Computed properties of As4SO7 (P-1)

As4SO7 was modelled from P4SeO7 (P-1) by replacing P by As, then replacing Se by S.

VASP relaxed the cell in r2SCAN+D3(BJ), with PBE PAW potentials (O, S, As), a 520 eV cutoff, Gaussian smearing of 0.02 eV. That geometry also served for the hybrid HSE06+D3(BJ) (VASP).

Computing times, on virtual CPUs of a shared AMD EPYC server
Method | k-points | One run
r2SCAN+D3(BJ) (VASP) | 3×3×3 | not given
r2SCAN+D3(BJ) (GPAW) | 3×3×3 | 12 min on 8 CPUs
r2SCAN+D4 (VASP) | 3×3×3 | not given
mTASK (VASP) | 3×3×3 | not given
HSE06+D3(BJ) (VASP) | 2×2×2 | not given
One run is the wall time to compute the 24-atom cell from scratch, at fixed geometry with those k-points, plus any analysis of its bands, orbitals and charges, which differs between methods.

The formation energy's elemental references include the S8 molecule.

data_As4SO7
_symmetry_space_group_name_H-M 'P-1'
_symmetry_Int_Tables_number 2
_cell_length_a 6.82
_cell_length_b 7.285
_cell_length_c 8.309
_cell_angle_alpha 93.68
_cell_angle_beta 105.41
_cell_angle_gamma 97.91
loop_
_atom_site_label
_atom_site_fract_x
_atom_site_fract_y
_atom_site_fract_z
O1 0.0332 0.2999 0.4486
O2 0.0493 0.0425 0.1966
O3 0.0008 0.399 0.1334
O4 0.2824 0.2531 0.9413
O5 0.71 0.0198 0.3144
O6 0.3165 0.8817 0.0046
O7 0.6638 0.3777 0.2447
As1 0.1665 0.2856 0.2829
As2 0.2138 0.0342 0.8674
As3 0.766 0.254 0.4112
As4 0.7287 0.3739 0.0445
S1 0.355 0.7194 0.3933

At 0 K, the machine-learned potential MACE-MPA-0+D3(BJ) finds no imaginary vibration in a supercell of 48 atoms.

Property | Method and value
Band gap (eV) | r2SCAN+D3(BJ) gives 3.31, HSE06+D3(BJ) gives 4.15
Formation energy (eV/atom) | r2SCAN+D3(BJ) gives −1.102
Volume per atom (Å³) | r2SCAN+D3(BJ) gives 16.33
Harmonic-mean electron mass (m_e) | r2SCAN+D3(BJ) gives 1.068

In r2SCAN+D3(BJ) the gap is indirect; the conduction edge is mainly O p, As s and As p.